Relaxed structures: ScInN2

In ScInN2, every In atom was replaced by Al or Ga. Each began in the structure of ScInN2, and the atoms and the lattice relaxed within its symmetry.

ScGaN2 (R-3m), held on the lattice of ScInN2, relaxed in PBE (VASP):
{"group": "R-3m", "cell": {"a": 3.286, "c": 15.769}, "sites": [["Ga", "3a", 0, 0, 0], ["N", "6c", 0, 0, 0.2519], ["Sc", "3b", 0, 0, 0.5]]}

ScGaN2 (R-3m), held on the lattice of ScInN2, relaxed in r2SCAN (our DFT code):
{"group": "R-3m", "cell": {"a": 3.258, "c": 15.657}, "sites": [["Ga", "3a", 0, 0, 0], ["N", "6c", 0, 0, 0.2526], ["Sc", "3b", 0, 0, 0.5]]}
